Relaxed structures: SnSi2Ge3

One point defect at a time was put into SnSi2Ge3: Si vacancy (site 2 of 2); Ge vacancy (next to 4 Si); Si-on-Ge antisite (next to 3 Si and 1 Sn). The perfect cell has 36 atoms. Its lattice was held, and the atoms relaxed.

SnSi2Ge3 (P63mc), relaxed in r2SCAN (VASP):
{"group": "P6_3mc", "cell": {"a": 4.039, "c": 20.064}, "sites": [["Ge", "2b", "1/3", "2/3", 0.0095], ["Ge", "2b", "1/3", "2/3", 0.3252], ["Ge", "2b", "1/3", "2/3", 0.6668], ["Si", "2b", "1/3", "2/3", 0.1288], ["Si", "2b", "1/3", "2/3", 0.7877], ["Sn", "2b", "1/3", "2/3", 0.4571]]}

SnSi2Ge3 (P63mc), relaxed in PBEsol (GPAW):
{"group": "P6_3mc", "cell": {"a": 4.035, "c": 20.078}, "sites": [["Ge", "2b", "1/3", "2/3", 0.1748], ["Ge", "2b", "1/3", "2/3", 0.4907], ["Ge", "2b", "1/3", "2/3", 0.8331], ["Si", "2b", "1/3", "2/3", 0.3709], ["Si", "2b", "1/3", "2/3", 0.7122], ["Sn", "2b", "1/3", "2/3", 0.0433]]}

SnSi2Ge3 (P63mc), relaxed in rVV10 (VASP):
{"group": "P6_3mc", "cell": {"a": 4.121, "c": 20.569}, "sites": [["Ge", "2b", "1/3", "2/3", 0.1752], ["Ge", "2b", "1/3", "2/3", 0.4899], ["Ge", "2b", "1/3", "2/3", 0.833], ["Si", "2b", "1/3", "2/3", 0.3709], ["Si", "2b", "1/3", "2/3", 0.7126], ["Sn", "2b", "1/3", "2/3", 0.0433]]}

A neutral Si vacancy (site 2 of 2) in SnSi2Ge3 (P63mc), 36-atom cell, spin-polarized, relaxed in r2SCAN (VASP):
{"group": "P31m", "cell": {"a": 6.996, "c": 20.064}, "sites": [["Ge", "1a", 0, 0, 0.1095], ["Ge", "1a", 0, 0, 0.3205], ["Ge", "1a", 0, 0, 0.6626], ["Ge", "2b", "1/3", "2/3", 0.003], ["Ge", "2b", "1/3", "2/3", 0.3199], ["Ge", "2b", "1/3", "2/3", 0.6666], ["Ge", "3c", 0, 0.328, 0.8256], ["Ge", "3c", 0, 0.3328, 0.1602], ["Ge", "3c", 0, 0.3343, 0.5064], ["Si", "1a", 0, 0, 0.7832], ["Si", "2b", "1/3", "2/3", 0.1235], ["Si", "2b", "1/3", "2/3", 0.7892], ["Si", "3c", 0, 0.3326, 0.282], ["Si", "3c", 0, 0.3348, 0.6265], ["Sn", "1a", 0, 0, 0.4532], ["Sn", "2b", "1/3", "2/3", 0.4526], ["Sn", "3c", 0, 0.2683, 0.9598]]}

A neutral Si vacancy (site 2 of 2) in SnSi2Ge3 (P63mc), 36-atom cell, spin-polarized, relaxed in PBEsol (GPAW):
{"group": "P31m", "cell": {"a": 6.99, "c": 20.078}, "sites": [["Ge", "1a", 0, 0, 0.337], ["Ge", "1a", 0, 0, 0.6794], ["Ge", "1a", 0, 0, 0.8949], ["Ge", "2b", "1/3", "2/3", 0.3321], ["Ge", "2b", "1/3", "2/3", 0.6812], ["Ge", "2b", "1/3", "2/3", 0.998], ["Ge", "3c", 0, 0.3273, 0.1727], ["Ge", "3c", 0, 0.3304, 0.8412], ["Ge", "3c", 0, 0.3351, 0.4934], ["Si", "1a", 0, 0, 0.2159], ["Si", "2b", "1/3", "2/3", 0.2091], ["Si", "2b", "1/3", "2/3", 0.8771], ["Si", "3c", 0, 0.3317, 0.719], ["Si", "3c", 0, 0.3355, 0.3727], ["Sn", "1a", 0, 0, 0.547], ["Sn", "2b", "1/3", "2/3", 0.5486], ["Sn", "3c", 0, 0.2647, 0.0386]]}

A neutral Ge vacancy (next to 4 Si) in SnSi2Ge3 (P63mc), 36-atom cell, spin-polarized, relaxed in r2SCAN (VASP):
{"group": "P31m", "cell": {"a": 6.996, "c": 20.064}, "sites": [["Ge", "1a", 0, 0, 0.5128], ["Ge", "1a", 0, 0, 0.8285], ["Ge", "2b", "1/3", "2/3", 0.1742], ["Ge", "2b", "1/3", "2/3", 0.5081], ["Ge", "2b", "1/3", "2/3", 0.8311], ["Ge", "3c", 0, 0.6646, 0.6694], ["Ge", "3c", 0, 0.6711, 0.0173], ["Ge", "3c", 0, 0.6918, 0.3202], ["Si", "1a", 0, 0, 0.178], ["Si", "1a", 0, 0, 0.6321], ["Si", "2b", "1/3", "2/3", 0.2944], ["Si", "2b", "1/3", "2/3", 0.6289], ["Si", "3c", 0, 0.6649, 0.7915], ["Si", "3c", 0, 0.6739, 0.1379], ["Sn", "1a", 0, 0, 0.9607], ["Sn", "2b", "1/3", "2/3", 0.9645], ["Sn", "3c", 0, 0.6721, 0.4532]]}

A neutral Ge vacancy (next to 4 Si) in SnSi2Ge3 (P63mc), 36-atom cell, spin-polarized, relaxed in PBEsol (GPAW):
{"group": "P31m", "cell": {"a": 6.99, "c": 20.078}, "sites": [["Ge", "1a", 0, 0, 0.1719], ["Ge", "1a", 0, 0, 0.4874], ["Ge", "2b", "1/3", "2/3", 0.168], ["Ge", "2b", "1/3", "2/3", 0.4942], ["Ge", "2b", "1/3", "2/3", 0.8249], ["Ge", "3c", 0, 0.6637, 0.3312], ["Ge", "3c", 0, 0.673, 0.9814], ["Ge", "3c", 0, 0.7032, 0.6824], ["Si", "1a", 0, 0, 0.3677], ["Si", "1a", 0, 0, 0.8154], ["Si", "2b", "1/3", "2/3", 0.3724], ["Si", "2b", "1/3", "2/3", 0.7042], ["Si", "3c", 0, 0.664, 0.2085], ["Si", "3c", 0, 0.6766, 0.8603], ["Sn", "1a", 0, 0, 0.0398], ["Sn", "2b", "1/3", "2/3", 0.0343], ["Sn", "3c", 0, 0.6743, 0.5491]]}

A neutral Si-on-Ge antisite (next to 3 Si and 1 Sn) in SnSi2Ge3 (P63mc), 36-atom cell, relaxed in r2SCAN (VASP):
{"group": "P31m", "cell": {"a": 6.996, "c": 20.064}, "sites": [["Ge", "1a", 0, 0, 0.0091], ["Ge", "1a", 0, 0, 0.6669], ["Ge", "2b", "1/3", "2/3", 0.0099], ["Ge", "2b", "1/3", "2/3", 0.3254], ["Ge", "2b", "1/3", "2/3", 0.6664], ["Ge", "3c", 0, 0.3319, 0.509], ["Ge", "3c", 0, 0.3324, 0.1672], ["Ge", "3c", 0, 0.3337, 0.8252], ["Si", "1a", 0, 0, 0.1285], ["Si", "1a", 0, 0, 0.3249], ["Si", "1a", 0, 0, 0.7878], ["Si", "2b", "1/3", "2/3", 0.1294], ["Si", "2b", "1/3", "2/3", 0.7874], ["Si", "3c", 0, 0.3284, 0.2882], ["Si", "3c", 0, 0.3327, 0.6285], ["Sn", "1a", 0, 0, 0.455], ["Sn", "2b", "1/3", "2/3", 0.4572], ["Sn", "3c", 0, 0.3339, 0.9572]]}

A neutral Si-on-Ge antisite (next to 3 Si and 1 Sn) in SnSi2Ge3 (P63mc), 36-atom cell, relaxed in PBEsol (GPAW):
{"group": "P31m", "cell": {"a": 6.99, "c": 20.078}, "sites": [["Ge", "1a", 0, 0, 0.333], ["Ge", "1a", 0, 0, 0.9909], ["Ge", "2b", "1/3", "2/3", 0.3336], ["Ge", "2b", "1/3", "2/3", 0.6748], ["Ge", "2b", "1/3", "2/3", 0.99], ["Ge", "3c", 0, 0.3318, 0.4911], ["Ge", "3c", 0, 0.3323, 0.8326], ["Ge", "3c", 0, 0.3337, 0.1748], ["Si", "1a", 0, 0, 0.212], ["Si", "1a", 0, 0, 0.6753], ["Si", "1a", 0, 0, 0.8712], ["Si", "2b", "1/3", "2/3", 0.2125], ["Si", "2b", "1/3", "2/3", 0.8701], ["Si", "3c", 0, 0.3278, 0.7115], ["Si", "3c", 0, 0.3327, 0.3713], ["Sn", "1a", 0, 0, 0.5456], ["Sn", "2b", "1/3", "2/3", 0.5433], ["Sn", "3c", 0, 0.334, 0.0432]]}

A neutral Si-on-Ge antisite (next to 3 Si and 1 Sn) in SnSi2Ge3 (P63mc), 36-atom cell, relaxed in rVV10 (VASP):
{"group": "P31m", "cell": {"a": 7.138, "c": 20.569}, "sites": [["Ge", "1a", 0, 0, 0.3329], ["Ge", "1a", 0, 0, 0.9904], ["Ge", "2b", "1/3", "2/3", 0.3337], ["Ge", "2b", "1/3", "2/3", 0.6751], ["Ge", "2b", "1/3", "2/3", 0.9891], ["Ge", "3c", 0, 0.3315, 0.4906], ["Ge", "3c", 0, 0.3318, 0.8323], ["Ge", "3c", 0, 0.3338, 0.1753], ["Si", "1a", 0, 0, 0.2124], ["Si", "1a", 0, 0, 0.6757], ["Si", "1a", 0, 0, 0.8714], ["Si", "2b", "1/3", "2/3", 0.213], ["Si", "2b", "1/3", "2/3", 0.8699], ["Si", "3c", 0, 0.3257, 0.7117], ["Si", "3c", 0, 0.3324, 0.3714], ["Sn", "1a", 0, 0, 0.546], ["Sn", "2b", "1/3", "2/3", 0.5432], ["Sn", "3c", 0, 0.3343, 0.0431]]}
